Relaxed structures: TeO2

The amount of Ni in TeO2 was varied, by putting it in place of one Te atom in cells of 24 and 12 atoms. In each cell the atoms and the lattice relaxed.

TeO2 (P212121), relaxed in PBEsol (GPAW):
{"group": "P2_12_12_1", "cell": {"a": 4.287, "b": 4.898, "c": 8.566}, "sites": [["O", "4a", 0.1796, 0.2317, 0.2165], ["O", "4a", 0.221, 0.3594, 0.5401], ["Te", "4a", 0.1344, 0.0274, 0.3986]]}

Ni substituting for Te in TeO2 (P212121), 12.5% Ni, spin-polarized, relaxed in r2SCAN (VASP):
24
Lattice="4.1894 5.087 -0.0462 4.3397 -5.2086 -0.2376 -3.9825 -0.1098 -8.3877" pbc="T T T"
O 1.743 2.93 -8.196
O 1.532 -2.035 -7.976
Te -0.308 -2.256 -7.636
O 3.952 1.021 -7.356
Te -0.009 2.536 -7.356
O 1.13 1.13 -6.442
O 4.381 -1.516 -6.156
O -0.664 -1.329 -6.133
Ni 4.512 0.32 -5.562
Te 0.869 0.148 -4.853
O -1.063 0.749 -4.706
O 2.926 0.613 -4.515
O 1.011 -3.454 -4.209
Te 2.786 -3.036 -3.743
O 0.955 1.715 -3.644
Te 2.813 2.263 -3.382
O 5.889 -1.453 -2.525
O 1.277 -1.06 -2.532
O 2.999 -3.983 -2.111
O 2.996 1.264 -1.801
Te 6.163 -0.36 -1.067
Te 1.664 -0.163 -1.001
O 3.467 -0.974 -0.758
O 3.541 4.154 -0.4

Ni substituting for Te in TeO2 (P212121), 12.5% Ni, spin-polarized, relaxed in PBEsol (GPAW):
24
Lattice="4.0965 5.0713 -0.0954 4.3096 -5.2443 -0.2072 -3.897 -0.024 -8.1541" pbc="T T T"
O 1.693 2.977 -8.057
O 1.568 -2.028 -7.843
Te -0.289 -2.284 -7.471
Te -0.069 2.589 -7.2
O 4.006 0.967 -7.14
O 1.096 1.129 -6.368
O 4.338 -1.512 -5.942
O -0.571 -1.427 -5.903
Ni 4.494 0.32 -5.407
Te 0.837 0.155 -4.758
O -1.096 0.776 -4.599
O 2.904 0.611 -4.408
O 1.014 -3.42 -4.025
Te 2.827 -3.003 -3.598
O 0.934 1.746 -3.57
Te 2.817 2.294 -3.325
O 5.796 -1.373 -2.566
O 1.267 -1.029 -2.521
O 3.038 -3.896 -1.925
O 2.952 1.335 -1.705
Te 6.036 -0.387 -1.031
Te 1.609 -0.142 -0.963
O 3.438 -0.896 -0.699
O 3.469 4.134 -0.456

Ni substituting for Te in TeO2 (P212121), 25% Ni, spin-polarized, relaxed in r2SCAN (VASP):
12
Lattice="3.8979 -0.0017 -0.5019 -0.0455 5.2936 -0.018 -1.0907 0.0734 7.5922" pbc="T T T"
O 1.417 2.979 0.174
Te 3.44 2.844 0.288
O 3.446 1.096 0.851
O -0.284 3.737 2.382
O 1.789 0.84 3.108
Ni -0.163 0.304 3.194
Te 1.928 2.455 4.064
O -0.02 1.852 4.586
O 0.182 4.584 4.881
O 2.08 1.643 5.923
Te 0.616 0.229 6.421
O 2.185 4.335 6.58

Ni substituting for Te in TeO2 (P212121), 25% Ni, spin-polarized, relaxed in PBEsol (GPAW):
12
Lattice="3.9001 -0.007 -0.5018 -0.0489 5.2265 0.0118 -1.1 0.1156 7.5239" pbc="T T T"
O 1.436 3.024 0.171
Te 3.452 2.816 0.301
O 3.454 1.052 0.898
O -0.254 3.692 2.429
O 1.78 0.814 3.08
Ni -0.171 0.306 3.179
Te 1.887 2.467 4.022
O -0.029 1.812 4.527
O 0.152 4.503 4.848
O 2.078 1.671 5.866
Te 0.572 0.249 6.367
O 2.198 4.377 6.503
